Relaxed structures: ZnGeO3

Hydrostatic pressure was applied to ZnGeO3. The atoms and the lattice relaxed at each pressure.

ZnGeO3 (R3c), relaxed in HSE06 (VASP):
{"group": "R3c", "cell": {"a": 5.018, "c": 13.058}, "sites": [["Ge", "6a", 0, 0, 0.2233], ["O", "18b", 0.056, 0.3445, 0.2963], ["Zn", "6a", 0, 0, 0.4998]]}

ZnGeO3 (R3c), at 1.5 GPa, relaxed in HSE06 (VASP):
{"group": "R3c", "cell": {"a": 5.009, "c": 13.019}, "sites": [["Ge", "6a", 0, 0, 0.2767], ["O", "18b", 0.0111, 0.3894, 0.0369], ["Zn", "6a", 0, 0, 0.0006]]}

ZnGeO3 (R3c), at 1.5 GPa, relaxed in PBEsol (VASP):
{"group": "R3c", "cell": {"a": 5.025, "c": 13.051}, "sites": [["Ge", "6a", 0, 0, 0.2761], ["O", "18b", 0.013, 0.3866, 0.0373], ["Zn", "6a", 0, 0, 0.4999]]}

ZnGeO3 (R3c), at 1.5 GPa, relaxed in r2SCAN (VASP):
{"group": "R3c", "cell": {"a": 5.017, "c": 13.025}, "sites": [["Ge", "6a", 0, 0, 0.2233], ["O", "18b", 0.0544, 0.3449, 0.2966], ["Zn", "6a", 0, 0, 0.499]]}

ZnGeO3 (R3c), at 1.5 GPa, relaxed in LDA (SIESTA):
{"group": "R3c", "cell": {"a": 5.013, "c": 12.963}, "sites": [["Ge", "6a", 0, 0, 0.2262], ["O", "18b", 0.0523, 0.3508, 0.2947], ["Zn", "6a", 0, 0, 0.0019]]}

ZnGeO3 (R3c), at 3 GPa, relaxed in HSE06 (VASP):
{"group": "R3c", "cell": {"a": 5.0, "c": 12.981}, "sites": [["Ge", "6a", 0, 0, 0.2767], ["O", "18b", 0.011, 0.3894, 0.0368], ["Zn", "6a", 0, 0, 0.0009]]}

ZnGeO3 (R3c), at 3 GPa, relaxed in PBEsol (VASP):
{"group": "R3c", "cell": {"a": 5.016, "c": 13.008}, "sites": [["Ge", "6a", 0, 0, 0.2239], ["O", "18b", 0.0533, 0.3462, 0.2962], ["Zn", "6a", 0, 0, 0.4997]]}

ZnGeO3 (R3c), at 3 GPa, relaxed in r2SCAN (VASP):
{"group": "R3c", "cell": {"a": 5.008, "c": 12.99}, "sites": [["Ge", "6a", 0, 0, 0.2767], ["O", "18b", 0.0115, 0.3878, 0.0367], ["Zn", "6a", 0, 0, 0.0012]]}

ZnGeO3 (R3c), at 3 GPa, relaxed in LDA (SIESTA):
{"group": "R3c", "cell": {"a": 5.004, "c": 12.921}, "sites": [["Ge", "6a", 0, 0, 0.2261], ["O", "18b", 0.0523, 0.3507, 0.2948], ["Zn", "6a", 0, 0, 0.0015]]}

ZnGeO3 (R3c), at 4.5 GPa, relaxed in HSE06 (VASP):
{"group": "R3c", "cell": {"a": 4.992, "c": 12.949}, "sites": [["Ge", "6a", 0, 0, 0.2768], ["O", "18b", 0.011, 0.3894, 0.0367], ["Zn", "6a", 0, 0, 0.0011]]}

ZnGeO3 (R3c), at 4.5 GPa, relaxed in PBEsol (VASP):
{"group": "R3c", "cell": {"a": 5.007, "c": 12.967}, "sites": [["Ge", "6a", 0, 0, 0.2762], ["O", "18b", 0.0128, 0.3867, 0.037], ["Zn", "6a", 0, 0, 0.0007]]}

ZnGeO3 (R3c), at 4.5 GPa, relaxed in r2SCAN (VASP):
{"group": "R3c", "cell": {"a": 5.0, "c": 12.953}, "sites": [["Ge", "6a", 0, 0, 0.2767], ["O", "18b", 0.0114, 0.3878, 0.0365], ["Zn", "6a", 0, 0, 0.0016]]}

ZnGeO3 (R3c), at 4.5 GPa, relaxed in LDA (SIESTA):
{"group": "R3c", "cell": {"a": 4.995, "c": 12.88}, "sites": [["Ge", "6a", 0, 0, 0.2739], ["O", "18b", 0.0172, 0.3857, 0.0384], ["Zn", "6a", 0, 0, 0.4989]]}
